Relaxed structures: Gd2O2Te

In Gd2O2Te, every Gd atom was replaced by Y or La. Each began in the structure of Gd2O2Te, and the atoms and the lattice relaxed within its symmetry.

La2O2Te (I4/mmm), held on the lattice of Gd2O2Te, relaxed in PBEsol (VASP):
{"group": "I4/mmm", "cell": {"a": 3.925, "c": 12.439}, "sites": [["La", "4e", 0, 0, 0.3478], ["O", "4d", 0, 0.5, 0.25], ["Te", "2a", 0, 0, 0]]}

La2O2Te (I4/mmm), held on the lattice of Gd2O2Te, relaxed in r2SCAN (VASP):
{"group": "I4/mmm", "cell": {"a": 3.964, "c": 12.609}, "sites": [["La", "4e", 0, 0, 0.3467], ["O", "4d", 0, 0.5, 0.25], ["Te", "2a", 0, 0, 0]]}
